Relaxed structures: GeSn2N4

Biaxial strain was applied to GeSn2N4 in the (001) plane. Positive strain is tensile. Indices refer to the conventional cell of the ordered crystal (P21/m). On the hexagonal axes of the simpler crystal in which Sn and Ge aren't told apart, (001) is of the type {10-10}. The atoms and the rest of the lattice relaxed, so that the only stress is the imposed one.

GeSn2N4 (P21/m), +1% biaxial strain in the (001) plane, relaxed in PBE (VASP):
{"group": "P2_1/m", "cell": {"a": 8.653, "b": 3.377, "c": 8.713, "beta": 119.77}, "sites": [["Ge", "2e", 0.2408, 0.25, 0.4153], ["N", "2e", 0.0046, 0.75, 0.6768], ["N", "2e", 0.2958, 0.75, 0.3445], ["N", "2e", 0.3215, 0.25, 0.0205], ["N", "2e", 0.3329, 0.25, 0.6575], ["Sn", "2e", 0.1558, 0.25, 0.7494], ["Sn", "2e", 0.3973, 0.75, 0.1724]]}

GeSn2N4 (P21/m), +2% biaxial strain in the (001) plane, relaxed in PBE (VASP):
{"group": "P2_1/m", "cell": {"a": 8.608, "b": 3.411, "c": 8.667, "beta": 118.76}, "sites": [["Ge", "2e", 0.177, 0.75, 0.4185], ["N", "2e", 0.0522, 0.25, 0.347], ["N", "2e", 0.2941, 0.25, 0.9783], ["N", "2e", 0.3239, 0.75, 0.6597], ["N", "2e", 0.3313, 0.75, 0.3248], ["Sn", "2e", 0.2188, 0.75, 0.8282], ["Sn", "2e", 0.4073, 0.25, 0.2502]]}

GeSn2N4 (P21/m), +3% biaxial strain in the (001) plane, relaxed in PBE (VASP):
{"group": "P2_1/m", "cell": {"a": 8.564, "b": 3.444, "c": 8.621, "beta": 117.73}, "sites": [["Ge", "2e", 0.1792, 0.75, 0.4211], ["N", "2e", 0.0554, 0.25, 0.349], ["N", "2e", 0.2881, 0.25, 0.9772], ["N", "2e", 0.3231, 0.75, 0.6614], ["N", "2e", 0.3342, 0.75, 0.3257], ["Sn", "2e", 0.2131, 0.75, 0.8288], ["Sn", "2e", 0.4081, 0.25, 0.2494]]}

GeSn2N4 (P21/m), +3% biaxial strain in the (001) plane, other dimensions held, relaxed in PBE (VASP):
{"group": "P2_1/m", "cell": {"a": 8.757, "b": 3.444, "c": 8.826, "beta": 119.29}, "sites": [["Ge", "2e", 0.1807, 0.75, 0.4165], ["N", "2e", 0.0544, 0.25, 0.3472], ["N", "2e", 0.2943, 0.25, 0.9727], ["N", "2e", 0.3258, 0.75, 0.6577], ["N", "2e", 0.3286, 0.75, 0.3183], ["Sn", "2e", 0.2178, 0.75, 0.8222], ["Sn", "2e", 0.4041, 0.25, 0.2436]]}
